Relaxed structures: Ag2Al

In Ag2Al, every Al atom was replaced by Sn or Tl. Each began in the structure of Ag2Al, and the atoms and the lattice relaxed within its symmetry.

Ag2Al (Cmcm), relaxed in r2SCAN (our DFT code):
{"group": "Cmcm", "cell": {"a": 8.834, "b": 4.865, "c": 4.586}, "sites": [["Ag", "8g", 0.1604, 0.1883, 0.75], ["Al", "4c", 0, 0.3185, 0.25]]}

Ag2Al (Cmcm), relaxed in PBEsol (our DFT code):
{"group": "Cmcm", "cell": {"a": 8.765, "b": 4.818, "c": 4.562}, "sites": [["Ag", "8g", 0.1605, 0.1903, 0.75], ["Al", "4c", 0, 0.313, 0.25]]}

Ag2Al (Cmcm), relaxed in OFR2 (VASP):
{"group": "Cmcm", "cell": {"a": 8.765, "b": 4.829, "c": 4.559}, "sites": [["Ag", "8g", 0.1605, 0.1887, 0.75], ["Al", "4c", 0, 0.3161, 0.25]]}

Ag2Al (Cmcm), relaxed in r2SCAN+SOC (our DFT code):
{"group": "Cmcm", "cell": {"a": 8.821, "b": 4.868, "c": 4.586}, "sites": [["Ag", "8g", 0.1604, 0.1881, 0.75], ["Al", "4c", 0, 0.3187, 0.25]]}

Ag2Al (Cmcm), relaxed in HSE06 (our DFT code):
{"group": "Cmcm", "cell": {"a": 8.772, "b": 4.978, "c": 4.601}, "sites": [["Ag", "8g", 0.1609, 0.1851, 0.75], ["Al", "4c", 0, 0.322, 0.25]]}

Ag2Al (Cmcm), relaxed in LDA (CP2K):
{"group": "Cmcm", "cell": {"a": 8.686, "b": 4.785, "c": 4.534}, "sites": [["Ag", "8g", 0.1603, 0.1907, 0.75], ["Al", "4c", 0, 0.3134, 0.25]]}

Ag2Sn (Cmcm), relaxed in r2SCAN (our DFT code):
{"group": "Cmcm", "cell": {"a": 8.862, "b": 5.072, "c": 5.298}, "sites": [["Ag", "8g", 0.1706, 0.1708, 0.75], ["Sn", "4c", 0, 0.3232, 0.25]]}

Ag2Sn (Cmcm), relaxed in PBEsol (our DFT code):
{"group": "Cmcm", "cell": {"a": 8.821, "b": 5.166, "c": 5.021}, "sites": [["Ag", "8g", 0.1716, 0.1852, 0.25], ["Sn", "4c", 0, 0.2983, 0.75]]}

Ag2Sn (Cmcm), relaxed in r2SCAN+SOC (our DFT code):
{"group": "Cmcm", "cell": {"a": 8.856, "b": 5.068, "c": 5.299}, "sites": [["Ag", "8g", 0.1706, 0.1707, 0.75], ["Sn", "4c", 0, 0.3233, 0.25]]}

Ag2Sn (Cmcm), relaxed in LDA (CP2K):
{"group": "Cmcm", "cell": {"a": 8.725, "b": 5.112, "c": 5.016}, "sites": [["Ag", "8g", 0.1714, 0.189, 0.25], ["Sn", "4c", 0, 0.2972, 0.75]]}

Ag2Tl (Cmcm), relaxed in PBEsol (our DFT code) (doubtful: two programs disagree under PBEsol):
{"group": "Cmcm", "cell": {"a": 9.384, "b": 5.168, "c": 4.836}, "sites": [["Ag", "8g", 0.18, 0.1705, 0.75], ["Tl", "4c", 0, 0.3013, 0.25]]}

Ag2Tl (Cmcm), relaxed in OFR2 (VASP):
{"group": "Cmcm", "cell": {"a": 9.498, "b": 5.208, "c": 4.826}, "sites": [["Ag", "8g", 0.1829, 0.1658, 0.75], ["Tl", "4c", 0, 0.2999, 0.25]]}

Ag2Tl (Cmcm), relaxed in r2SCAN+SOC (our DFT code):
{"group": "Cmcm", "cell": {"a": 9.527, "b": 5.248, "c": 4.876}, "sites": [["Ag", "8g", 0.182, 0.1669, 0.75], ["Tl", "4c", 0, 0.3005, 0.25]]}

Ag2Tl (Cmcm), relaxed in HSE06 (our DFT code):
{"group": "Cmcm", "cell": {"a": 9.479, "b": 5.33, "c": 4.925}, "sites": [["Ag", "8g", 0.1794, 0.1695, 0.75], ["Tl", "4c", 0, 0.303, 0.25]]}

Ag2Tl (Cmcm), relaxed in LDA (CP2K):
{"group": "Cmcm", "cell": {"a": 9.23, "b": 5.135, "c": 4.807}, "sites": [["Ag", "8g", 0.1789, 0.171, 0.75], ["Tl", "4c", 0, 0.3023, 0.25]]}

Ag2Sn (Cmcm), held on the lattice of Ag2Al, relaxed in r2SCAN (our DFT code):
{"group": "Cmcm", "cell": {"a": 8.832, "b": 4.866, "c": 4.587}, "sites": [["Ag", "8g", 0.1722, 0.1751, 0.75], ["Sn", "4c", 0, 0.3087, 0.25]]}

Ag2Sn (Cmcm), held on the lattice of Ag2Al, relaxed in PBEsol (our DFT code):
{"group": "Cmcm", "cell": {"a": 8.766, "b": 4.817, "c": 4.562}, "sites": [["Ag", "8g", 0.1718, 0.1777, 0.75], ["Sn", "4c", 0, 0.3059, 0.25]]}

Ag2Sn (Cmcm), held on the lattice of Ag2Al, relaxed in r2SCAN+SOC (our DFT code):
{"group": "Cmcm", "cell": {"a": 8.82, "b": 4.868, "c": 4.586}, "sites": [["Ag", "8g", 0.1722, 0.1748, 0.75], ["Sn", "4c", 0, 0.309, 0.25]]}

Ag2Sn (Cmcm), held on the lattice of Ag2Al, relaxed in LDA (CP2K):
{"group": "Cmcm", "cell": {"a": 8.686, "b": 4.785, "c": 4.534}, "sites": [["Ag", "8g", 0.1715, 0.1775, 0.75], ["Sn", "4c", 0, 0.3075, 0.25]]}
